Relaxed structures: FeCo2Sn

Biaxial strain was applied to FeCo2Sn in the (001) plane. Positive strain is tensile. The atoms and the rest of the lattice relaxed, so that the only stress is the imposed one.

FeCo2Sn (P4/mmm), spin-polarized, relaxed in optPBE-vdW (VASP):
{"group": "P4/mmm", "cell": {"a": 4.154, "c": 3.154}, "sites": [["Co", "2e", 0, 0.5, 0.5], ["Fe", "1a", 0, 0, 0], ["Sn", "1c", 0.5, 0.5, 0]]}

FeCo2Sn (P4/mmm), -1.6% biaxial strain in the (001) plane, spin-polarized, relaxed in PBEsol (VASP):
{"group": "P4/mmm", "cell": {"a": 3.994, "c": 3.205}, "sites": [["Co", "2e", 0, 0.5, 0.5], ["Fe", "1a", 0, 0, 0], ["Sn", "1c", 0.5, 0.5, 0]]}

FeCo2Sn (P4/mmm), -1.6% biaxial strain in the (001) plane, spin-polarized, relaxed in optPBE-vdW (VASP):
{"group": "P4/mmm", "cell": {"a": 4.088, "c": 3.227}, "sites": [["Co", "2e", 0, 0.5, 0.5], ["Fe", "1a", 0, 0, 0], ["Sn", "1c", 0.5, 0.5, 0]]}

FeCo2Sn (P4/mmm), -1.6% biaxial strain in the (001) plane, spin-polarized, relaxed in r2SCAN (VASP):
{"group": "P4/mmm", "cell": {"a": 4.101, "c": 3.131}, "sites": [["Co", "2e", 0, 0.5, 0.5], ["Fe", "1a", 0, 0, 0], ["Sn", "1c", 0.5, 0.5, 0]]}

FeCo2Sn (P4/mmm), -0.8% biaxial strain in the (001) plane, spin-polarized, relaxed in PBEsol (VASP):
{"group": "P4/mmm", "cell": {"a": 4.026, "c": 3.165}, "sites": [["Co", "2e", 0, 0.5, 0.5], ["Fe", "1a", 0, 0, 0], ["Sn", "1c", 0.5, 0.5, 0]]}

FeCo2Sn (P4/mmm), -0.8% biaxial strain in the (001) plane, spin-polarized, relaxed in optPBE-vdW (VASP):
{"group": "P4/mmm", "cell": {"a": 4.121, "c": 3.188}, "sites": [["Co", "2e", 0, 0.5, 0.5], ["Fe", "1a", 0, 0, 0], ["Sn", "1c", 0.5, 0.5, 0]]}

FeCo2Sn (P4/mmm), -0.8% biaxial strain in the (001) plane, spin-polarized, relaxed in r2SCAN (VASP):
{"group": "P4/mmm", "cell": {"a": 4.134, "c": 3.102}, "sites": [["Co", "2e", 0, 0.5, 0.5], ["Fe", "1a", 0, 0, 0], ["Sn", "1c", 0.5, 0.5, 0]]}

FeCo2Sn (P4/mmm), +0.8% biaxial strain in the (001) plane, spin-polarized, relaxed in PBEsol (VASP):
{"group": "P4/mmm", "cell": {"a": 4.091, "c": 3.089}, "sites": [["Co", "2e", 0, 0.5, 0.5], ["Fe", "1a", 0, 0, 0], ["Sn", "1c", 0.5, 0.5, 0]]}

FeCo2Sn (P4/mmm), +0.8% biaxial strain in the (001) plane, spin-polarized, relaxed in optPBE-vdW (VASP):
{"group": "P4/mmm", "cell": {"a": 4.187, "c": 3.121}, "sites": [["Co", "2e", 0, 0.5, 0.5], ["Fe", "1a", 0, 0, 0], ["Sn", "1c", 0.5, 0.5, 0]]}

FeCo2Sn (P4/mmm), +0.8% biaxial strain in the (001) plane, spin-polarized, relaxed in r2SCAN (VASP):
{"group": "P4/mmm", "cell": {"a": 4.201, "c": 3.051}, "sites": [["Co", "2e", 0, 0.5, 0.5], ["Fe", "1a", 0, 0, 0], ["Sn", "1c", 0.5, 0.5, 0]]}

FeCo2Sn (P4/mmm), +1.6% biaxial strain in the (001) plane, spin-polarized, relaxed in PBEsol (VASP):
{"group": "P4/mmm", "cell": {"a": 4.123, "c": 3.056}, "sites": [["Co", "2e", 0, 0.5, 0.5], ["Fe", "1a", 0, 0, 0], ["Sn", "1c", 0.5, 0.5, 0]]}

FeCo2Sn (P4/mmm), +1.6% biaxial strain in the (001) plane, spin-polarized, relaxed in optPBE-vdW (VASP):
{"group": "P4/mmm", "cell": {"a": 4.22, "c": 3.091}, "sites": [["Co", "2e", 0, 0.5, 0.5], ["Fe", "1a", 0, 0, 0], ["Sn", "1c", 0.5, 0.5, 0]]}

FeCo2Sn (P4/mmm), +1.6% biaxial strain in the (001) plane, spin-polarized, relaxed in r2SCAN (VASP):
{"group": "P4/mmm", "cell": {"a": 4.234, "c": 3.028}, "sites": [["Co", "2e", 0, 0.5, 0.5], ["Fe", "1a", 0, 0, 0], ["Sn", "1c", 0.5, 0.5, 0]]}

FeCo2Sn (P4/mmm), +1.6% biaxial strain in the (001) plane, other dimensions held, spin-polarized, relaxed in PBEsol (VASP):
{"group": "P4/mmm", "cell": {"a": 4.123, "c": 3.125}, "sites": [["Co", "2e", 0, 0.5, 0.5], ["Fe", "1a", 0, 0, 0], ["Sn", "1c", 0.5, 0.5, 0]]}

FeCo2Sn (P4/mmm), +1.6% biaxial strain in the (001) plane, other dimensions held, spin-polarized, relaxed in optPBE-vdW (VASP):
{"group": "P4/mmm", "cell": {"a": 4.22, "c": 3.154}, "sites": [["Co", "2e", 0, 0.5, 0.5], ["Fe", "1a", 0, 0, 0], ["Sn", "1c", 0.5, 0.5, 0]]}

FeCo2Sn (P4/mmm), +1.6% biaxial strain in the (001) plane, other dimensions held, spin-polarized, relaxed in r2SCAN (VASP):
{"group": "P4/mmm", "cell": {"a": 4.234, "c": 3.075}, "sites": [["Co", "2e", 0, 0.5, 0.5], ["Fe", "1a", 0, 0, 0], ["Sn", "1c", 0.5, 0.5, 0]]}
